Monoclinic CsRbCu6Se4 from first principles

CsRbCu6Se4 was built from CsAg3Se2 (C2/m) by replacing 50% of the Cs by Rb in an ordered pattern, then replacing Ag by Cu.

r2SCAN: meta-GGA DFT (VASP), gave the structure
G0W0@HSE06: many-body GW (VASP), at the r2SCAN geometry
PBEsol: plane-wave DFT (VASP), relaxed for itself
SevenNet-l3i5: machine-learned potential, relaxed for itself

Computing times, on virtual CPUs of a shared Intel Xeon server
Method | k-points | One run
r2SCAN (VASP) | 7×7×4 | not given
r2SCAN (GPAW) | 7×7×4 | 35 min on 8 CPUs
PBEsol (VASP) | 7×7×4 | not given
HSE06 (VASP) | 4×4×2 | not given
G0W0@HSE06 (VASP) | 3×3×2 | not given
SevenNet-l3i5 | n/a | 1.3 s on 1 CPU
One run is the wall time to compute the 12-atom cell from scratch, at fixed geometry with those k-points, plus any analysis of its bands, orbitals and charges, which differs between methods.

The G0W0@HSE06 gap is rough, as its basis and k-mesh aren't fully converged.

The crystal is monoclinic (Cm). Its primitive cell in extended XYZ format, in Å:
12
Lattice="0 -4.033 0 -7.6536 2.0165 -0.0438 3.1518 0 -8.2308" pbc="T T T"
Se -3.672 -2.016 -2.757
Se -0.842 0 -5.546
Se 0.418 -2.016 -2.041
Se -4.868 0 -6.227
Cu -4.89 -2.016 -4.867
Cu 0.394 0 -3.434
Cu -1.464 -2.016 -3.693
Cu -3.001 0 -4.529
Cu 0.659 -2.016 -5.086
Cu -5.161 0 -3.231
Rb -2.575 -2.016 -7.863
Cs -2.008 0 -0.373

Band gap (eV): r2SCAN gives 0.44, G0W0@HSE06 gives 1.07, PBEsol gives 0.07
Formation energy (eV/atom): r2SCAN gives −0.523, PBEsol gives −0.431, SevenNet-l3i5 gives −0.429
Volume per atom (Å³): r2SCAN gives 21.22, PBEsol gives 20.38, SevenNet-l3i5 gives 21.41
Harmonic-mean electron mass (m_e): r2SCAN gives 0.197

In r2SCAN the gap is direct; the valence edge is mainly Cu d and Se p; the conduction edge is mainly Cu d, Se s and Cu s.

At 0 K, SevenNet-l3i5 finds a vibration that is very soft or unstable.